Relaxed structures: Rb2PdF6

In Rb2PdF6, every Rb atom was replaced by Na, K or Cs. Each began in the structure of Rb2PdF6, and the atoms and the lattice relaxed within its symmetry.

Rb2PdF6 (Fm-3m), relaxed in LDA (GPAW):
{"group": "Fm-3m", "cell": {"a": 8.168}, "sites": [["F", "24e", 0, 0, 0.2321], ["Pd", "4a", 0, 0, 0], ["Rb", "8c", 0.25, 0.25, 0.25]]}

Na2PdF6 (Fm-3m), unstable to distortion according to a learned potential, relaxed in PBEsol (Quantum ESPRESSO):
{"group": "Fm-3m", "cell": {"a": 7.846}, "sites": [["F", "24e", 0, 0, 0.2441], ["Na", "8c", 0.25, 0.25, 0.25], ["Pd", "4a", 0, 0, 0]]}

Na2PdF6 (Fm-3m), unstable to distortion according to a learned potential, relaxed in LDA (GPAW):
{"group": "Fm-3m", "cell": {"a": 7.513}, "sites": [["F", "24e", 0, 0, 0.2505], ["Na", "8c", 0.25, 0.25, 0.25], ["Pd", "4a", 0, 0, 0]]}

Na2PdF6 (Fm-3m), unstable to distortion according to a learned potential, relaxed in r2SCAN (VASP):
{"group": "Fm-3m", "cell": {"a": 7.747}, "sites": [["F", "24e", 0, 0, 0.2464], ["Na", "8c", 0.25, 0.25, 0.25], ["Pd", "4a", 0, 0, 0]]}

K2PdF6 (Fm-3m), relaxed in LDA (GPAW):
{"group": "Fm-3m", "cell": {"a": 7.859}, "sites": [["F", "24e", 0, 0, 0.2407], ["K", "8c", 0.25, 0.25, 0.25], ["Pd", "4a", 0, 0, 0]]}

Cs2PdF6 (Fm-3m), relaxed in PBEsol (Quantum ESPRESSO):
{"group": "Fm-3m", "cell": {"a": 8.959}, "sites": [["Cs", "8c", 0.25, 0.25, 0.25], ["F", "24e", 0, 0, 0.2152], ["Pd", "4a", 0, 0, 0]]}

Cs2PdF6 (Fm-3m), relaxed in LDA (GPAW):
{"group": "Fm-3m", "cell": {"a": 8.604}, "sites": [["Cs", "8c", 0.25, 0.25, 0.25], ["F", "24e", 0, 0, 0.2206], ["Pd", "4a", 0, 0, 0]]}

Cs2PdF6 (Fm-3m), held on the lattice of Rb2PdF6, relaxed in PBEsol (Quantum ESPRESSO):
{"group": "Fm-3m", "cell": {"a": 8.559}, "sites": [["Cs", "8c", 0.25, 0.25, 0.25], ["F", "24e", 0, 0, 0.2248], ["Pd", "4a", 0, 0, 0]]}

Cs2PdF6 (Fm-3m), held on the lattice of Rb2PdF6, relaxed in LDA (GPAW):
{"group": "Fm-3m", "cell": {"a": 8.169}, "sites": [["Cs", "8c", 0.25, 0.25, 0.25], ["F", "24e", 0, 0, 0.2318], ["Pd", "4a", 0, 0, 0]]}

Cs2PdF6 (Fm-3m), held on the lattice of Rb2PdF6, relaxed in r2SCAN (VASP):
{"group": "Fm-3m", "cell": {"a": 8.516}, "sites": [["Cs", "8c", 0.25, 0.25, 0.25], ["F", "24e", 0, 0, 0.2255], ["Pd", "4a", 0, 0, 0]]}
